Relaxed structures: Sn3SiC4

One point defect at a time was put into Sn3SiC4: C vacancy; Sn interstitial; O interstitial. The perfect cell has 32 atoms. Its lattice was held, and the atoms relaxed.

A neutral C vacancy in Sn3SiC4 (P-43m), 32-atom cell, spin-polarized, relaxed in PBE:
{"group": "R3m", "cell": {"a": 13.864, "c": 8.49}, "sites": [["C", "9b", 0.0008, 0.5004, 0.0216], ["C", "9b", 0.0912, 0.1825, 0.6561], ["C", "9b", 0.1539, 0.0769, 0.3289], ["C", "18c", 0.0929, 0.4121, 0.6589], ["Si", "3a", 0, 0, 0.2671], ["Si", "9b", 0.167, 0.334, 0.5824], ["Sn", "9b", 0.0781, 0.1562, 0.9126], ["Sn", "9b", 0.1676, 0.0838, 0.5853], ["Sn", "18c", 0.0839, 0.4161, 0.9162]]}

A neutral O interstitial in Sn3SiC4 (P-43m), 32-atom cell, relaxed in PBE:
33
Lattice="4.9016 4.9016 -4.9016 -4.9016 -4.9016 -4.9016 -4.9016 4.9016 4.9016" pbc="T T T"
C -2.305 0.147 -7.233
C -0.122 2.33 -7.234
Sn -3.594 -1.143 -6.099
Si -1.212 1.239 -6.108
Sn 1.163 3.614 -6.094
C -0.084 0.121 -4.979
C -2.33 2.367 -4.978
Sn -1.209 3.836 -3.793
Sn -3.679 -3.661 -3.662
Sn -6.113 -1.227 -3.662
Sn -1.219 -1.204 -3.636
Sn -3.655 1.232 -3.636
Sn -6.119 3.671 -3.641
Sn 1.22 6.136 -3.642
C 0.257 2.708 -2.722
C -2.47 -0.019 -2.293
C -7.242 0.121 -2.336
O -0.704 1.737 -2.319
C -4.995 2.374 -2.345
C -2.33 5.013 -2.336
C -0.076 7.26 -2.346
Sn -8.58 -1.21 -1.214
Si -6.113 1.274 -1.243
Sn -3.661 3.675 -1.215
Si -1.177 6.141 -1.243
Si -1.434 1.017 -1.054
C -4.981 0.204 -0.173
C -2.246 7.274 -0.174
C -2.368 2.336 -0.052
C -7.236 2.362 -0.085
C -0.089 5.018 -0.085
C -0.116 0.082 -0.05
Sn -3.516 6.144 1.107
